Computed properties of TiMoInC (P63mc)

This crystal was built from TiVInC (P63mc) by replacing V by Mo.

How was it computed?
Our DFT code relaxed the cell in r2SCAN, with our DFT code's soft PAW datasets, plane waves to 500 eV, Gaussian smearing of 0.1 eV. A copy was also relaxed with the hybrid HSE06 (our DFT code).

Computing times, on virtual CPUs of a shared AMD EPYC server
Method | k-points | One run
r2SCAN (our DFT code) | 13×13×3 | 52 s on 1 CPU
LAK (VASP) | 13×13×3 | not given
TM (VASP) | 13×13×3 | not given
HSE06 (our DFT code) | 11×11×3 | 62 s on 6 CPUs
One run is the wall time to compute the 8-atom cell from scratch, at fixed geometry with those k-points, plus any analysis of its bands, orbitals and charges, which differs between methods.

The formation energy's elemental references include diamond-cubic C. The resistivity is only the part that phonons cause in a perfect, ordered crystal, by the Boltzmann equation with harmonic phonons and no thermal expansion. In tests, half of 74 compounds measured 1.1 to 2 times r2SCAN's value, or 1.2 to 2.1 times PBEsol's, in part from their defects. A quarter measured more, carbides often several times as much, and a few about a third less than was computed. The mean over directions is the inverse of the mean conductivity, and is near a polycrystal's value. HSE06 tends to make a metal's bands too wide and its moments too large, so a GGA is often nearer to measurement.

Where are the atoms?
data_TiMoInC
_symmetry_space_group_name_H-M 'P63mc'
_symmetry_Int_Tables_number 186
_cell_length_a 3.105
_cell_length_b 3.105
_cell_length_c 14.033
_cell_angle_alpha 90
_cell_angle_beta 90
_cell_angle_gamma 120
loop_
_atom_site_label
_atom_site_fract_x
_atom_site_fract_y
_atom_site_fract_z
C1 0 0 0.4234
Ti1 0.3333 0.6667 0.0016
Mo1 0.3333 0.6667 0.3417
In1 0.6667 0.3333 0.1734

What does the calculation predict?
Formation energy (eV/atom): r2SCAN gives −0.506, HSE06 gives −0.492
Volume per atom (Å³): r2SCAN gives 14.65, HSE06 gives 14.48
Resistivity from phonons at 300 K (mean over directions), in μΩ cm: r2SCAN gives 29.3

It has no band gap in r2SCAN, and the states at the Fermi level are mainly Mo d and Ti d. It has none in HSE06 either.

What is known of its stability?
At 0 K, r2SCAN finds no imaginary vibration in a supercell of 400 atoms.